ZrSnSiGeO8 (I-4m2)

ZrSnSiGeO8 was derived from HfSiO4 (I41/amd) by replacing 50% of the Si by Ge in an ordered pattern, then replacing Hf by Sn, then replacing 50% of the Sn by Zr in an ordered pattern.

How was it computed?
The geometry is from HSE06 (VASP, 520 eV cutoff) under symmetry constraints. Single-point runs followed with G0W0@r2SCAN (VASP). Values from r2SCAN (VASP) follow a separate relaxation.

Computing times, on virtual CPUs of a shared Intel Xeon server
Method | k-points | One run
HSE06 (VASP) | 2×2×2 | not given
r2SCAN (VASP) | 5×5×5 | not given
TASK (GPAW) | 5×5×5 | 3.3 min on 2 CPUs
v2-sregTM (VASP) | 5×5×5 | not given
PBE0 (VASP) | 3×3×3 | not given
G0W0@r2SCAN (VASP) | 4×4×4 | not given
evGW0@r2SCAN (VASP) | 3×3×3 | not given
G0W0+BSE (VASP) | 5×5×5 | not given
One run is the wall time to compute the 12-atom cell from scratch, at fixed geometry with those k-points, plus any analysis of its bands, orbitals and charges, which differs between methods. Semilocal runs correct the energies, forces and stresses of HSE06 (VASP) for a coarse k-mesh, and a single run's time leaves them out. The time of a method with +BSE in its name includes its semilocal bands and screening, but not the run whose gap it borrows.

The G0W0@r2SCAN gap is rough, as its basis and k-mesh aren't fully converged. The HSE06 k-mesh is coarse, which can put its gap about 0.1 eV off.

Where are the atoms?
The crystal is tetragonal (I-4m2). Its primitive cell in POSCAR format:
ZrSnSiGeO8
1.0
-3.3133 3.3133 3.0552
3.3133 -3.3133 3.0552
3.3133 3.3133 -3.0552
O Ge Si Zr Sn
8 1 1 1 1
Direct
0.116 0.3038 0.8122
0.6125 0.93 0.6825
0.07 0.7525 0.6825
0.6962 0.5085 0.8122
0.4915 0.3038 0.1878
0.2475 0.93 0.3175
0.07 0.3875 0.3175
0.6962 0.884 0.1878
0.5 0.5 0
0.25 0.75 0.5
0.75 0.25 0.5
0 0 0

What is known of its stability?
At 0 K, PBEsol in the program VASP finds no imaginary vibration at the zone centre.

What does the calculation predict?
Method | Band gap (eV) | Formation energy (eV/atom) | Volume per atom (Å³) | Bulk modulus (GPa)
HSE06 | 4.84 | −2.453 | 11.18 | 211
G0W0@r2SCAN | 5.29 | n/a | n/a | n/a
r2SCAN | 3.63 | −2.581 | 11.27 | 209

In HSE06 the gap is nearly direct; the conduction edge is mainly Sn s and O s. The self-consistent evGW0@r2SCAN in the program VASP gives a band gap of 5.58 eV. Local-orbital BLYP in the program SIESTA disagrees on the band gap, giving 1.93 eV. Excitons were added by the Bethe-Salpeter equation (G0W0+BSE, in VASP), on r2SCAN bands moved rigidly to the gap of G0W0@r2SCAN. The equation's k-mesh and limited bands can put its refractive index 5% off, or 10% near the absorption edge. Too narrow a borrowed gap puts the excitons too low by as much, and an index too high. In G0W0+BSE, the mean refractive index at 589 nm is 1.97.